Relaxed structures: GaTaC2

One point defect at a time was put into GaTaC2: Ta vacancy; Ga-on-Ta antisite; Ga vacancy. The perfect cell has 28 atoms. Its lattice was held, and the atoms relaxed.

A neutral Ta vacancy in GaTaC2 (R3m), 28-atom cell, relaxed in PBE (GPAW):
{"group": "R3", "cell": {"a": 9.104, "c": 16.236}, "sites": [["C", "3a", 0, 0, 0.0447], ["C", "3a", 0, 0, 0.5687], ["C", "9b", 0.0477, 0.2376, 0.7395], ["C", "9b", 0.0502, 0.2565, 0.2395], ["C", "9b", 0.1392, 0.7099, 0.5678], ["C", "9b", 0.1429, 0.714, 0.0733], ["Ga", "3a", 0, 0, 0.6998], ["Ga", "9b", 0.0464, 0.2336, 0.3654], ["Ga", "9b", 0.1372, 0.7153, 0.7017], ["Ta", "9b", 0.0446, 0.2373, 0.8635], ["Ta", "9b", 0.1436, 0.7155, 0.1967]]}

A neutral Ga-on-Ta antisite in GaTaC2 (R3m), 28-atom cell, spin-polarized, relaxed in PBE (GPAW):
{"group": "R3", "cell": {"a": 9.104, "c": 16.236}, "sites": [["C", "3a", 0, 0, 0.0681], ["C", "3a", 0, 0, 0.5684], ["C", "9b", 0.0478, 0.2404, 0.235], ["C", "9b", 0.0487, 0.2388, 0.7395], ["C", "9b", 0.1407, 0.7128, 0.5679], ["C", "9b", 0.1432, 0.7151, 0.0722], ["Ga", "3a", 0, 0, 0.195], ["Ga", "3a", 0, 0, 0.7009], ["Ga", "9b", 0.0482, 0.2379, 0.3659], ["Ga", "9b", 0.1435, 0.7132, 0.7004], ["Ta", "9b", 0.0463, 0.2376, 0.8629], ["Ta", "9b", 0.1437, 0.7151, 0.1955]]}
